Relaxed structures: TaSi3C4

In TaSi3C4 at 3 GPa, every Ta atom was replaced by Ti, Zr, Sn or Hf. Each began in the structure of TaSi3C4, and the atoms and the lattice relaxed at 3 GPa within its symmetry.

TaSi3C4 (Pm), at 3 GPa, relaxed in PBEsol (GPAW):
{"group": "Pm", "cell": {"a": 5.254, "b": 2.8, "c": 6.603, "beta": 106.35}, "sites": [["C", "1a", 0.1515, 0, 0.1132], ["C", "1a", 0.2933, 0, 0.3303], ["C", "1a", 0.6358, 0, 0.8587], ["C", "1b", 0.3165, 0.5, 0.4437], ["Si", "1a", 0.7861, 0, 0.1519], ["Si", "1b", 0.4074, 0.5, 0.7464], ["Si", "1b", 0.9362, 0.5, 0.483], ["Ta", "1b", 0.9733, 0.5, 0.8727]]}

TiSi3C4 (Pm), at 3 GPa, relaxed in PBEsol (GPAW):
{"group": "Pm", "cell": {"a": 5.376, "b": 2.764, "c": 5.867, "beta": 101.06}, "sites": [["C", "1a", 0.1804, 0, 0.0753], ["C", "1a", 0.3603, 0, 0.2968], ["C", "1a", 0.6314, 0, 0.8738], ["C", "1b", 0.3195, 0.5, 0.4295], ["Si", "1a", 0.6887, 0, 0.202], ["Si", "1b", 0.4067, 0.5, 0.7689], ["Si", "1b", 0.9746, 0.5, 0.4682], ["Ti", "1b", 0.9384, 0.5, 0.8857]]}

ZrSi3C4 (Pm), at 3 GPa, relaxed in PBEsol (GPAW):
{"group": "Pm", "cell": {"a": 5.494, "b": 2.762, "c": 7.044, "beta": 111.7}, "sites": [["C", "1a", 0.1672, 0, 0.1329], ["C", "1a", 0.287, 0, 0.3471], ["C", "1a", 0.6329, 0, 0.8557], ["C", "1b", 0.3039, 0.5, 0.4543], ["Si", "1a", 0.8044, 0, 0.1384], ["Si", "1b", 0.402, 0.5, 0.745], ["Si", "1b", 0.9295, 0.5, 0.466], ["Zr", "1b", 0.9731, 0.5, 0.8605]]}

HfSi3C4 (Pm), at 3 GPa, relaxed in PBEsol (GPAW):
{"group": "Pm", "cell": {"a": 5.433, "b": 2.771, "c": 6.992, "beta": 110.79}, "sites": [["C", "1a", 0.165, 0, 0.1315], ["C", "1a", 0.286, 0, 0.3455], ["C", "1a", 0.6381, 0, 0.8527], ["C", "1b", 0.303, 0.5, 0.4533], ["Hf", "1b", 0.9784, 0.5, 0.8647], ["Si", "1a", 0.7972, 0, 0.1389], ["Si", "1b", 0.4051, 0.5, 0.745], ["Si", "1b", 0.927, 0.5, 0.4684]]}
